Monoclinic Bi2AlGaO6 from first principles

This crystal was modelled from BiGaO3 (Cm) by replacing 50% of the Ga by Al in an ordered pattern.

How was it computed?
We optimised the atoms and lattice with plane-wave HSE06 in our DFT code, keeping the symmetry. For comparison we relaxed it with r2SCAN (our DFT code) and the machine-learned potential SevenNet-0.

Computing times, on virtual CPUs of a shared AMD EPYC server
Method | k-points | One run
HSE06 (our DFT code) | 5×5×5 | 93 s on 2 CPUs
r2SCAN (our DFT code) | 5×5×5 | 52 s on 1 CPU
LAK (VASP) | 5×5×5 | not given
TM (VASP) | 5×5×5 | not given
revPBE0 (our DFT code) | 3×3×3 | 57 s on 1 CPU
HSE06+BSE (VASP) | 6×6×6 | not given
SevenNet-0 | n/a | under 1 s on 1 CPU
One run is the wall time to compute the 10-atom cell from scratch, at fixed geometry with those k-points, plus any analysis of its bands, orbitals and charges, which differs between methods. Semilocal runs correct the energies, forces and stresses of revPBE0 (our DFT code) for a coarse k-mesh, and a single run's time leaves them out. The time of a method with +BSE in its name includes its semilocal bands and screening, but not the run whose gap it borrows.

Spin-orbit coupling is left out of the properties listed below, though the crystal holds Bi.

Where are the atoms?
{"space_group": "Cm (No. 8)", "abc_angstrom": [10.454, 5.182, 5.207], "angles": [90, 116.91, 90], "sites": [["O", "2a", 0.4238, 0, 0.8217], ["O", "2a", 0.9357, 0, 0.3408], ["O", "4b", 0.174, 0.2497, 0.8456], ["O", "4b", 0.1743, 0.2425, 0.3525], ["Al", "2a", 0.2341, 0, 0.6606], ["Ga", "2a", 0.7405, 0, 0.1712], ["Bi", "2a", 0.0217, 0, 0.9984], ["Bi", "2a", 0.5188, 0, 0.502]]}

Al has 5 O at 1.77 to 1.91 Å; Ga has 5 O at 1.82 to 1.99 Å; Bi has 7 O at 2.20 to 2.78 Å.

What does the calculation predict?
Property | Method and value
Band gap (eV) | HSE06 gives 3.41, r2SCAN gives 2.65
Formation energy (eV/atom) | HSE06 gives −1.798, r2SCAN gives −1.966, SevenNet-0 gives −1.845
Volume per atom (Å³) | HSE06 gives 12.58, r2SCAN gives 12.50, SevenNet-0 gives 13.07
Harmonic-mean electron mass (m_e) | r2SCAN gives 0.368
Harmonic-mean hole mass (m_e) | r2SCAN gives 0.79

In HSE06 the gap is indirect. Excitons were added by the Bethe-Salpeter equation (HSE06+BSE, in VASP), on r2SCAN bands moved rigidly to the gap of HSE06. The equation's k-mesh and limited bands can put its refractive index 5% off, or 10% near the absorption edge. HSE06's gap is often 1 to 3 eV too narrow in a wide-gap crystal, and about 1 eV in a thin film, which puts the excitons too low by as much, and an index up to 15% too high. In HSE06+BSE, the mean refractive index at 589 nm is 2.38.

What is known of its stability?
At 0 K, HSE06 finds no imaginary vibration at the zone centre, though PBEsol in our DFT code finds it unstable against strain.